Relaxed structures: HgZn5Se2Te4

In HgZn5Se2Te4, one Se atom in 6 (next to 3 Hg and 1 Zn) was replaced by P, As or Bi. All runs used one cell of 36 atoms, in which the atoms and the lattice relaxed.

HgZn5Se2Te4 (P3m1), relaxed in PBEsol (VASP):
{"group": "P3m1", "cell": {"a": 4.241, "c": 20.921}, "sites": [["Hg", "1a", 0, 0, 0.8364], ["Se", "1a", 0, 0, 0.3731], ["Se", "1b", "1/3", "2/3", 0.8844], ["Te", "1a", 0, 0, 0.0445], ["Te", "1a", 0, 0, 0.7032], ["Te", "1b", "1/3", "2/3", 0.2137], ["Te", "1b", "1/3", "2/3", 0.5343], ["Zn", "1a", 0, 0, 0.1699], ["Zn", "1a", 0, 0, 0.4901], ["Zn", "1b", "1/3", "2/3", 0.001], ["Zn", "1b", "1/3", "2/3", 0.3396], ["Zn", "1b", "1/3", "2/3", 0.6599]]}

P substituting for Se (next to 3 Hg and 1 Zn) in HgZn5Se2Te4 (P3m1), 1 in 6, relaxed in PBEsol (VASP):
{"group": "P31m", "cell": {"a": 7.309, "c": 20.919}, "sites": [["Hg", "3c", 0, 0.3061, 0.1598], ["P", "1a", 0, 0, 0.1125], ["Se", "2b", "1/3", "2/3", 0.1189], ["Se", "3c", 0, 0.3333, 0.6269], ["Te", "1a", 0, 0, 0.4652], ["Te", "1a", 0, 0, 0.7869], ["Te", "2b", "1/3", "2/3", 0.4649], ["Te", "2b", "1/3", "2/3", 0.7864], ["Te", "3c", 0, 0.3338, 0.2946], ["Te", "3c", 0, 0.334, 0.9564], ["Zn", "1a", 0, 0, 0.0027], ["Zn", "1a", 0, 0, 0.3395], ["Zn", "1a", 0, 0, 0.6607], ["Zn", "2b", "1/3", "2/3", 0.0033], ["Zn", "2b", "1/3", "2/3", 0.3392], ["Zn", "2b", "1/3", "2/3", 0.6604], ["Zn", "3c", 0, 0.3334, 0.5098], ["Zn", "3c", 0, 0.334, 0.8313]]}

As substituting for Se (next to 3 Hg and 1 Zn) in HgZn5Se2Te4 (P3m1), 1 in 6, relaxed in PBEsol (VASP):
{"group": "P31m", "cell": {"a": 7.322, "c": 20.986}, "sites": [["As", "1a", 0, 0, 0.8886], ["Hg", "3c", 0, 0.685, 0.8377], ["Se", "2b", "1/3", "2/3", 0.882], ["Se", "3c", 0, 0.6671, 0.373], ["Te", "1a", 0, 0, 0.2132], ["Te", "1a", 0, 0, 0.5346], ["Te", "2b", "1/3", "2/3", 0.2144], ["Te", "2b", "1/3", "2/3", 0.5341], ["Te", "3c", 0, 0.6637, 0.0449], ["Te", "3c", 0, 0.6653, 0.7038], ["Zn", "1a", 0, 0, 0.0026], ["Zn", "1a", 0, 0, 0.3391], ["Zn", "1a", 0, 0, 0.6602], ["Zn", "2b", "1/3", "2/3", 0.34], ["Zn", "2b", "1/3", "2/3", 0.6593], ["Zn", "2b", "1/3", "2/3", 0.9976], ["Zn", "3c", 0, 0.6652, 0.1697], ["Zn", "3c", 0, 0.6672, 0.4899]]}

Bi substituting for Se (next to 3 Hg and 1 Zn) in HgZn5Se2Te4 (P3m1), 1 in 6, relaxed in PBEsol (VASP):
{"group": "P31m", "cell": {"a": 7.35, "c": 21.181}, "sites": [["Bi", "1a", 0, 0, 0.1079], ["Hg", "3c", 0, 0.3345, 0.1683], ["Se", "2b", "1/3", "2/3", 0.1164], ["Se", "3c", 0, 0.3318, 0.627], ["Te", "1a", 0, 0, 0.4658], ["Te", "1a", 0, 0, 0.7865], ["Te", "2b", "1/3", "2/3", 0.4688], ["Te", "2b", "1/3", "2/3", 0.7832], ["Te", "3c", 0, 0.3375, 0.3004], ["Te", "3c", 0, 0.3421, 0.9516], ["Zn", "1a", 0, 0, 0.3407], ["Zn", "1a", 0, 0, 0.6615], ["Zn", "1a", 0, 0, 0.983], ["Zn", "2b", "1/3", "2/3", 0.0009], ["Zn", "2b", "1/3", "2/3", 0.3449], ["Zn", "2b", "1/3", "2/3", 0.6589], ["Zn", "3c", 0, 0.331, 0.5113], ["Zn", "3c", 0, 0.3373, 0.8275]]}
